Ag2PdS2 (Cmc21)

This crystal was modelled from Na2PdS2 (Cmc21) by replacing Na by Ag.

Method
We optimised the atoms and lattice with plane-wave r2SCAN in our DFT code, keeping the symmetry. For comparison we relaxed it with the hybrid HSE06 (our DFT code), PBEsol (our DFT code) and the machine-learned potential SevenNet-l3i5.

Computing times, on virtual CPUs of a shared AMD EPYC server
Method | k-points | One run
r2SCAN (our DFT code) | 8×8×3 | 2.3 min on 1 CPU
r2SCAN (VASP) | 8×8×3 | not given
PBEsol (our DFT code) | 8×8×3 | 74 s on 1 CPU
r2SCAN+rVV10 (our DFT code) | 8×8×3 | 65 s on 1 CPU
HSEsol (our DFT code) | 5×5×2 | 81 s on 2 CPUs
HSE06 (our DFT code) | 5×5×2 | 65 s on 2 CPUs
SevenNet-l3i5 | n/a | under 1 s on 1 CPU
One run is the wall time to compute the 10-atom cell from scratch, at fixed geometry with those k-points, plus any analysis of its bands, orbitals and charges, which differs between methods. Semilocal runs correct the energies, forces and stresses of HSEsol (our DFT code) and HSE06 (our DFT code) for a coarse k-mesh, and a single run's time leaves them out.

A machine-learned potential finds that this structure, once disturbed, distorts and gains at least 34 meV per atom. The formation energy's elemental references include the S8 molecule. The HSE06 k-mesh is coarse, which can put its gap about 0.05 eV off.

Structure
Orthorhombic, Cmc21 (No. 36), with a = 3.439 Å, b = 9.258 Å, c = 11.780 Å
Ag 4a (0, 0.099, 0.0038), 4a (0, 0.630, 0.2544)
S 4a (0, 0.099, 0.7696), 4a (0, 0.173, 0.4978)
Pd 4a (0, 0.363, 0.1336)

Stability
At 0 K, r2SCAN finds a vibration that is very soft or unstable.

Properties
Property | r2SCAN | HSE06 | PBEsol | SevenNet-l3i5
Band gap (eV) | 0.45 | 1.12 | 0.03 | n/a
Formation energy (eV/atom) | −0.233 | −0.267 | −0.160 | −0.136
Volume per atom (Å³) | 18.75 | 19.70 | 17.58 | 20.17
Harmonic-mean electron mass (m_e) | 0.238 | 0.292 | n/a | n/a
Harmonic-mean hole mass (m_e) | n/a | 0.84 | n/a | n/a
Highest TO phonon at Γ (cm⁻¹) | 309 | n/a | 311 | 303

In r2SCAN the gap is indirect. Local-orbital optB88-vdW in the program CP2K has no result, as it failed a test of convergence. TM in the program VASP has no result, as its relaxation didn't settle in 14 steps.